Relaxed structures: Pb3ZrTi2O9

Biaxial strain was applied to Pb3ZrTi2O9 in the (001) plane. Positive strain is tensile. Indices refer to the conventional cell of the ordered crystal (Pm). On the tetragonal axes of the simpler crystal in which Ti and Zr aren't told apart, (001) is of the type {101}. The atoms and the rest of the lattice relaxed, so that the only stress is the imposed one.

Pb3ZrTi2O9 (Pm), +1.2% biaxial strain in the (001) plane, relaxed in PBEsol (VASP):
{"group": "Pm", "cell": {"a": 5.855, "b": 4.015, "c": 8.862, "beta": 105.79}, "sites": [["O", "1a", 0.1638, 0, 0.3435], ["O", "1a", 0.4762, 0, 0.9983], ["O", "1a", 0.8334, 0, 0.6641], ["O", "1b", 0.1687, 0.5, 0.8358], ["O", "1b", 0.3168, 0.5, 0.1715], ["O", "1b", 0.488, 0.5, 0.5027], ["O", "1b", 0.6739, 0.5, 0.8243], ["O", "1b", 0.853, 0.5, 0.1807], ["O", "1b", 0.9928, 0.5, 0.5013], ["Pb", "1a", 0.0791, 0, 0.0452], ["Pb", "1a", 0.4279, 0, 0.6796], ["Pb", "1a", 0.7609, 0, 0.3751], ["Ti", "1b", 0.2064, 0.5, 0.3559], ["Ti", "1b", 0.894, 0.5, 0.6925], ["Zr", "1b", 0.5454, 0.5, 0.0195]]}

Pb3ZrTi2O9 (Pm), +2.4% biaxial strain in the (001) plane, relaxed in PBEsol (VASP):
{"group": "Pm", "cell": {"a": 5.921, "b": 4.062, "c": 8.801, "beta": 105.84}, "sites": [["O", "1a", 0.1611, 0, 0.344], ["O", "1a", 0.4787, 0, 0.002], ["O", "1a", 0.8342, 0, 0.6658], ["O", "1b", 0.1685, 0.5, 0.8366], ["O", "1b", 0.3129, 0.5, 0.1705], ["O", "1b", 0.4817, 0.5, 0.5024], ["O", "1b", 0.6748, 0.5, 0.8247], ["O", "1b", 0.8497, 0.5, 0.1809], ["O", "1b", 0.9898, 0.5, 0.5014], ["Pb", "1a", 0.0835, 0, 0.0433], ["Pb", "1a", 0.4344, 0, 0.6776], ["Pb", "1a", 0.7663, 0, 0.3735], ["Ti", "1b", 0.204, 0.5, 0.355], ["Ti", "1b", 0.8958, 0.5, 0.6934], ["Zr", "1b", 0.545, 0.5, 0.0192]]}

Pb3ZrTi2O9 (Pm), +3.6% biaxial strain in the (001) plane, relaxed in PBEsol (VASP):
{"group": "Pm", "cell": {"a": 5.99, "b": 4.11, "c": 8.734, "beta": 105.45}, "sites": [["O", "1a", 0.1572, 0, 0.3431], ["O", "1a", 0.481, 0, 0.0035], ["O", "1a", 0.8362, 0, 0.6675], ["O", "1b", 0.1695, 0.5, 0.8365], ["O", "1b", 0.3087, 0.5, 0.169], ["O", "1b", 0.4727, 0.5, 0.5014], ["O", "1b", 0.6756, 0.5, 0.8243], ["O", "1b", 0.8451, 0.5, 0.1804], ["O", "1b", 0.9857, 0.5, 0.5006], ["Pb", "1a", 0.0893, 0, 0.0432], ["Pb", "1a", 0.4424, 0, 0.6779], ["Pb", "1a", 0.771, 0, 0.3726], ["Ti", "1b", 0.201, 0.5, 0.3549], ["Ti", "1b", 0.8997, 0.5, 0.6955], ["Zr", "1b", 0.5453, 0.5, 0.0198]]}

Pb3ZrTi2O9 (Pm), +3.6% biaxial strain in the (001) plane, other dimensions held, relaxed in PBEsol (VASP):
{"group": "Pm", "cell": {"a": 5.994, "b": 4.11, "c": 8.961, "beta": 106.08}, "sites": [["O", "1a", 0.1561, 0, 0.341], ["O", "1a", 0.4804, 0, 0.004], ["O", "1a", 0.8336, 0, 0.6651], ["O", "1b", 0.168, 0.5, 0.8351], ["O", "1b", 0.3112, 0.5, 0.1709], ["O", "1b", 0.4695, 0.5, 0.5009], ["O", "1b", 0.6764, 0.5, 0.8251], ["O", "1b", 0.8437, 0.5, 0.1797], ["O", "1b", 0.9857, 0.5, 0.5018], ["Pb", "1a", 0.0922, 0, 0.0482], ["Pb", "1a", 0.4443, 0, 0.6781], ["Pb", "1a", 0.7724, 0, 0.3753], ["Ti", "1b", 0.2009, 0.5, 0.3529], ["Ti", "1b", 0.8997, 0.5, 0.6944], ["Zr", "1b", 0.5462, 0.5, 0.0177]]}
